Relaxed structures: PbSiAs2

In PbSiAs2, every As atom was replaced by P, Sb or Bi. Each began in the structure of PbSiAs2, and the atoms and the lattice relaxed within its symmetry.

PbSiAs2 (R3m), unstable to distortion according to a learned potential, relaxed in rVV10 (VASP):
{"group": "R3m", "cell": {"a": 3.965, "c": 26.346}, "sites": [["As", "3a", 0, 0, 0.5145], ["As", "3a", 0, 0, 0.9771], ["Pb", "3a", 0, 0, 0.3709], ["Si", "3a", 0, 0, 0.8875]]}

PbSiP2 (R3m), unstable to distortion according to a learned potential, relaxed in rVV10 (VASP):
{"group": "R3m", "cell": {"a": 3.805, "c": 25.578}, "sites": [["P", "3a", 0, 0, 0.5185], ["P", "3a", 0, 0, 0.9751], ["Pb", "3a", 0, 0, 0.3679], ["Si", "3a", 0, 0, 0.8884]]}

PbSiSb2 (R3m), unstable to distortion according to a learned potential, relaxed in rVV10 (VASP):
{"group": "R3m", "cell": {"a": 4.238, "c": 28.028}, "sites": [["Pb", "3a", 0, 0, 0.3735], ["Sb", "3a", 0, 0, 0.5109], ["Sb", "3a", 0, 0, 0.9793], ["Si", "3a", 0, 0, 0.8863]]}

PbSiBi2 (R3m), unstable to distortion according to a learned potential, relaxed in rVV10 (VASP):
{"group": "R3m", "cell": {"a": 4.003, "c": 30.329}, "sites": [["Bi", "3a", 0, 0, 0.5034], ["Bi", "3a", 0, 0, 0.9746], ["Pb", "3a", 0, 0, 0.3894], ["Si", "3a", 0, 0, 0.8826]]}

PbSiP2 (R3m), held on the lattice of PbSiAs2, relaxed in rVV10 (VASP):
{"group": "R3m", "cell": {"a": 3.964, "c": 26.347}, "sites": [["P", "3a", 0, 0, 0.0252], ["P", "3a", 0, 0, 0.4781], ["Pb", "3a", 0, 0, 0.6367], ["Si", "3a", 0, 0, 0.11]]}
